Relaxed structures: MgSiO3

In MgSiO3, one O atom in 18 (site 1 of 4) was replaced by F or S. All runs used one cell of 30 atoms, in which the atoms and the lattice relaxed.

MgSiO3 (Imm2), relaxed in r2SCAN (VASP):
{"group": "Imm2", "cell": {"a": 2.795, "b": 10.548, "c": 5.821}, "sites": [["Mg", "4d", 0, 0.2706, 0.373], ["O", "2b", 0, 0.5, 0.357], ["O", "2b", 0, 0.5, 0.9565], ["O", "4d", 0, 0.113, 0.1532], ["O", "4d", 0, 0.1648, 0.6611], ["Si", "2a", 0, 0, 0.6518], ["Si", "2b", 0, 0.5, 0.66]]}

F substituting for O (site 1 of 4) in MgSiO3 (Imm2), 1 in 18, relaxed in r2SCAN (VASP):
30
Lattice="2.2042 0 -5.4611 -6.1803 4.1928 0.8563 6.1803 4.1928 -0.8563" pbc="T T T"
O 3.756 2.857 -5.127
O 3.756 5.528 -5.127
F 1.447 4.193 -4.686
O 1.706 1.44 -4.621
Mg 6.834 4.193 -4.599
O 1.706 6.946 -4.621
O -2.443 4.193 -4.299
Si 3.366 1.417 -4.067
Si 3.366 6.968 -4.067
Si 3.643 4.193 -3.97
Mg 0.495 2.754 -3.697
Mg 0.495 5.631 -3.697
O 5.186 4.193 -3.347
O 2.979 2.86 -2.969
O 2.979 5.525 -2.969
O -1.186 2.769 -2.57
O -1.186 5.616 -2.57
O -3.228 4.193 -2.086
O 1.178 1.442 -1.804
O 1.146 4.193 -1.822
O 1.178 6.943 -1.804
Si 2.279 2.815 -1.295
Mg -0.909 4.193 -1.262
Si 2.279 5.571 -1.295
Mg -0.786 1.435 -1.137
Mg -0.786 6.951 -1.137
O 3.364 4.193 -0.848
Si -3.889 4.193 -0.419
O -2.832 2.772 0
O -2.832 5.613 0

F substituting for O (site 1 of 4) in MgSiO3 (Imm2), 1 in 18, relaxed in PBEsol (VASP):
30
Lattice="2.169 0 -5.4968 -6.1375 4.2112 0.8394 6.1375 4.2112 -0.8394" pbc="T T T"
O 3.733 2.863 -5.152
O 3.733 5.56 -5.152
O 1.672 1.443 -4.653
F 1.487 4.211 -4.72
O 1.672 6.979 -4.653
Mg 6.762 4.211 -4.607
O -2.419 4.211 -4.333
Si 3.332 1.422 -4.09
Si 3.332 7.001 -4.09
Si 3.582 4.211 -4.001
Mg 0.481 2.771 -3.726
Mg 0.481 5.652 -3.726
O 5.131 4.211 -3.357
O 2.926 2.869 -2.991
O 2.926 5.553 -2.991
O -1.182 2.778 -2.589
O -1.182 5.644 -2.589
O -3.226 4.211 -2.125
O 1.159 1.439 -1.786
O 1.121 4.211 -1.804
O 1.159 6.983 -1.786
Si 2.258 2.825 -1.3
Mg -0.949 4.211 -1.269
Si 2.258 5.597 -1.3
Mg -0.832 1.434 -1.136
Mg -0.832 6.989 -1.136
O 3.369 4.211 -0.871
Si -3.87 4.211 -0.442
O -2.774 2.788 -0.039
O -2.774 5.634 -0.039

S substituting for O (site 1 of 4) in MgSiO3 (Imm2), 1 in 18, relaxed in r2SCAN (VASP):
30
Lattice="2.1805 0 -5.4804 -6.2213 4.2269 0.8156 6.2213 4.2269 -0.8156" pbc="T T T"
O 3.84 2.819 -5.119
O 3.84 5.635 -5.119
S 1.535 4.227 -4.777
O 1.703 1.379 -4.614
O 1.703 7.075 -4.614
Mg 6.971 4.227 -4.357
O -2.443 4.227 -4.317
Si 3.361 1.433 -4.06
Si 3.361 7.021 -4.06
Si 3.56 4.227 -4
Mg 0.299 2.58 -3.805
Mg 0.299 5.874 -3.805
O 5.146 4.227 -3.345
O 3.048 2.827 -2.911
O 3.048 5.627 -2.911
O -1.217 2.772 -2.6
O -1.217 5.682 -2.6
O -3.264 4.227 -2.104
O 1.123 1.436 -1.804
O 1.123 7.017 -1.804
O 1.242 4.227 -1.748
Mg -0.724 4.227 -1.545
Si 2.287 2.841 -1.292
Si 2.287 5.613 -1.292
Mg -0.95 1.434 -1.11
Mg -0.95 7.02 -1.11
O 3.44 4.227 -0.836
Si -3.916 4.227 -0.435
O -2.914 2.775 -0.055
O -2.914 5.679 -0.055

S substituting for O (site 1 of 4) in MgSiO3 (Imm2), 1 in 18, relaxed in PBEsol (VASP):
30
Lattice="2.1904 0 -5.5025 -6.2252 4.2385 0.8286 6.2252 4.2385 -0.8286" pbc="T T T"
O 3.85 2.826 -5.145
O 3.85 5.651 -5.145
S 1.55 4.238 -4.799
O 1.706 1.384 -4.633
O 1.706 7.092 -4.633
Mg 6.96 4.238 -4.404
O -2.438 4.238 -4.329
Si 3.369 1.437 -4.081
Si 3.369 7.04 -4.081
Si 3.571 4.238 -4.02
Mg 0.318 2.601 -3.801
Mg 0.318 5.876 -3.801
O 5.159 4.238 -3.36
O 3.054 2.836 -2.927
O 3.054 5.641 -2.927
O -1.211 2.773 -2.608
O -1.211 5.704 -2.608
O -3.252 4.238 -2.108
O 1.129 1.439 -1.812
O 1.235 4.238 -1.766
O 1.129 7.038 -1.812
Mg -0.75 4.238 -1.543
Si 2.289 2.846 -1.301
Si 2.289 5.631 -1.301
Mg -0.953 1.441 -1.107
Mg -0.953 7.036 -1.107
O 3.443 4.238 -0.842
Si -3.917 4.238 -0.434
O -2.903 2.784 -0.05
O -2.903 5.693 -0.05
